Crystal record: TaMn4Pt (F-43m)

TaMn4Pt was derived from TaMn4Ru (F-43m) by replacing Ru by Pt.

Our DFT code relaxed the cell in r2SCAN, with our DFT code's soft PAW datasets, plane waves to 500 eV, Gaussian smearing of 0.1 eV. A copy was also relaxed with the hybrid HSE06 (our DFT code) and PBEsol (our DFT code).

Computing times, on virtual CPUs of a shared AMD EPYC server
Method | k-points | One run
r2SCAN (our DFT code) | 10×10×10 | 46 s on 1 CPU
r2SCAN (VASP) | 10×10×10 | not given
PBEsol (our DFT code) | 10×10×10 | 24 s on 1 CPU
r2SCAN+rVV10 (our DFT code) | 10×10×10 | 28 s on 1 CPU
MS0 (VASP) | 10×10×10 | not given
HSE06 (our DFT code) | 8×8×8 | 33 s on 6 CPUs
RPA@r2SCAN (VASP) | n/a | not given
PBEsol+DMFT (w2dynamics) | 16×16×16 | not given
One run is the wall time to compute the 6-atom cell from scratch, at fixed geometry with those k-points, plus any analysis of its bands, orbitals and charges, which differs between methods. The RPA's time for a cell covers about twenty starts of its program, on the primitive cell and several k-meshes, which count as one run. DMFT's k-points and times are for primitive cells, which can have fewer atoms, and one run covers its bands and all the iterations of its loop.

The properties listed below are for a state with no moment on Mn. Bulk TaMn4Pt was computed without spin, since parallel spins gain little or nothing in it. At its relaxed geometry under PBEsol, an antiparallel start keeps its moments and ends about 5 meV per magnetic atom lower, which may be the k-mesh's error, so whether it is magnetic is left open. The formation energy's elemental references include antiferromagnetic fcc Mn. HSE06 tends to make a metal's bands too wide and its moments too large, so a GGA is often nearer to measurement. The density of states is a broadened average over interpolated bands, and can be 20% or more from the value at the Fermi level itself. A review of the runs doubts the density of states from r2SCAN (our DFT code), PBEsol (our DFT code), r2SCAN+rVV10 (our DFT code) and MS0 (VASP), as the average over energy may be far from the value at the Fermi level itself, and can even change the other way.

data_TaMn4Pt
_symmetry_space_group_name_H-M 'F-43m'
_symmetry_Int_Tables_number 216
_cell_length_a 6.67
_cell_length_b 6.67
_cell_length_c 6.67
_cell_angle_alpha 90
_cell_angle_beta 90
_cell_angle_gamma 90
loop_
_atom_site_label
_atom_site_fract_x
_atom_site_fract_y
_atom_site_fract_z
Mn1 0.1207 0.1207 0.6207
Pt1 0.25 0.25 0.25
Ta1 0 0 0

Property | r2SCAN | HSE06 | PBEsol
Formation energy (eV/atom) | 0.085 | n/a | −0.242
Volume per atom (Å³) | 12.36 | 12.17 | 12.22
Bulk modulus (GPa) | n/a | n/a | 291
Density of states at E_F (states/eV per atom) | 1.20 | 0.52 | 1.32
Shear modulus (GPa) | n/a | n/a | 115
Debye temperature from elasticity (K) | n/a | n/a | 423

It has no band gap in r2SCAN, and the states at the Fermi level are mainly Mn d. It has none in HSE06 either. The machine-learned potential PET-OMat-S disagrees on the bulk modulus, giving 217 GPa. Dynamical mean-field theory (PBEsol+DMFT in w2dynamics; U = 6 eV and J = 0.76 eV on Mn d) describes the paramagnet at 600 K. Such results depend on U and J. The paramagnet is a Fermi liquid. It has a mass enhancement of 1.8 and no large unscreened d moment.

At 0 K, r2SCAN finds no imaginary vibration at the zone centre, though HSE06 finds it unstable against strain. In r2SCAN it is unstable against its elements. The RPA's numerical error is about 5 meV per atom in a crystal with a clear gap and 15 in one without, or at times three times that, so it doesn't resolve smaller differences. Its formation energies count from magnetic elements whose own energies can be 0.1 to 0.2 eV per atom off. In RPA@r2SCAN (VASP), at the r2SCAN geometry, this crystal's formation energy from the elements is −0.217 eV/atom.